Relaxed structures: CsMg4PAs2

In CsMg4PAs2, every Cs atom was replaced by Na, K or Rb. Each began in the structure of CsMg4PAs2, and the atoms and the lattice relaxed within its symmetry.

CsMg4PAs2 (P4/mmm), relaxed in r2SCAN (VASP):
{"group": "P4/mmm", "cell": {"a": 4.428, "c": 10.727}, "sites": [["As", "2h", 0.5, 0.5, 0.2234], ["Cs", "1a", 0, 0, 0], ["Mg", "4i", 0, 0.5, 0.3488], ["P", "1b", 0, 0, 0.5]]}

CsMg4PAs2 (P4/mmm), relaxed in optPBE-vdW (VASP):
{"group": "P4/mmm", "cell": {"a": 4.453, "c": 10.765}, "sites": [["As", "2h", 0.5, 0.5, 0.2195], ["Cs", "1a", 0, 0, 0], ["Mg", "4i", 0, 0.5, 0.348], ["P", "1b", 0, 0, 0.5]]}

NaMg4PAs2 (P4/mmm), unstable to distortion according to a learned potential, relaxed in r2SCAN (VASP):
{"group": "P4/mmm", "cell": {"a": 4.354, "c": 9.918}, "sites": [["As", "2h", 0.5, 0.5, 0.1948], ["Mg", "4i", 0, 0.5, 0.3356], ["Na", "1a", 0, 0, 0], ["P", "1b", 0, 0, 0.5]]}

NaMg4PAs2 (P4/mmm), unstable to distortion according to a learned potential, relaxed in LDA (GPAW):
{"group": "P4/mmm", "cell": {"a": 4.293, "c": 9.657}, "sites": [["As", "2h", 0.5, 0.5, 0.1856], ["Mg", "4i", 0, 0.5, 0.333], ["Na", "1a", 0, 0, 0], ["P", "1b", 0, 0, 0.5]]}

NaMg4PAs2 (P4/mmm), unstable to distortion according to a learned potential, relaxed in optPBE-vdW (VASP):
{"group": "P4/mmm", "cell": {"a": 4.375, "c": 9.962}, "sites": [["As", "2h", 0.5, 0.5, 0.1901], ["Mg", "4i", 0, 0.5, 0.3347], ["Na", "1a", 0, 0, 0], ["P", "1b", 0, 0, 0.5]]}

KMg4PAs2 (P4/mmm), relaxed in r2SCAN (VASP):
{"group": "P4/mmm", "cell": {"a": 4.39, "c": 10.247}, "sites": [["As", "2h", 0.5, 0.5, 0.2074], ["K", "1a", 0, 0, 0], ["Mg", "4i", 0, 0.5, 0.3413], ["P", "1b", 0, 0, 0.5]]}

KMg4PAs2 (P4/mmm), relaxed in LDA (GPAW):
{"group": "P4/mmm", "cell": {"a": 4.324, "c": 9.93}, "sites": [["As", "2h", 0.5, 0.5, 0.1975], ["K", "1a", 0, 0, 0], ["Mg", "4i", 0, 0.5, 0.338], ["P", "1b", 0, 0, 0.5]]}

KMg4PAs2 (P4/mmm), relaxed in optPBE-vdW (VASP):
{"group": "P4/mmm", "cell": {"a": 4.412, "c": 10.285}, "sites": [["As", "2h", 0.5, 0.5, 0.203], ["K", "1a", 0, 0, 0], ["Mg", "4i", 0, 0.5, 0.3403], ["P", "1b", 0, 0, 0.5]]}

RbMg4PAs2 (P4/mmm), relaxed in r2SCAN (VASP):
{"group": "P4/mmm", "cell": {"a": 4.407, "c": 10.444}, "sites": [["As", "2h", 0.5, 0.5, 0.2143], ["Mg", "4i", 0, 0.5, 0.3444], ["P", "1b", 0, 0, 0.5], ["Rb", "1a", 0, 0, 0]]}

RbMg4PAs2 (P4/mmm), relaxed in optPBE-vdW (VASP):
{"group": "P4/mmm", "cell": {"a": 4.431, "c": 10.482}, "sites": [["As", "2h", 0.5, 0.5, 0.2101], ["Mg", "4i", 0, 0.5, 0.3436], ["P", "1b", 0, 0, 0.5], ["Rb", "1a", 0, 0, 0]]}

RbMg4PAs2 (P4/mmm), held on the lattice of CsMg4PAs2, relaxed in r2SCAN (VASP):
{"group": "P4/mmm", "cell": {"a": 4.428, "c": 10.727}, "sites": [["As", "2h", 0.5, 0.5, 0.2204], ["Mg", "4i", 0, 0.5, 0.3472], ["P", "1b", 0, 0, 0.5], ["Rb", "1a", 0, 0, 0]]}

RbMg4PAs2 (P4/mmm), held on the lattice of CsMg4PAs2, relaxed in LDA (GPAW):
{"group": "P4/mmm", "cell": {"a": 4.362, "c": 10.36}, "sites": [["As", "2h", 0.5, 0.5, 0.2102], ["Mg", "4i", 0, 0.5, 0.3435], ["P", "1b", 0, 0, 0.5], ["Rb", "1a", 0, 0, 0]]}

RbMg4PAs2 (P4/mmm), held on the lattice of CsMg4PAs2, relaxed in optPBE-vdW (VASP):
{"group": "P4/mmm", "cell": {"a": 4.453, "c": 10.764}, "sites": [["As", "2h", 0.5, 0.5, 0.2161], ["Mg", "4i", 0, 0.5, 0.3462], ["P", "1b", 0, 0, 0.5], ["Rb", "1a", 0, 0, 0]]}
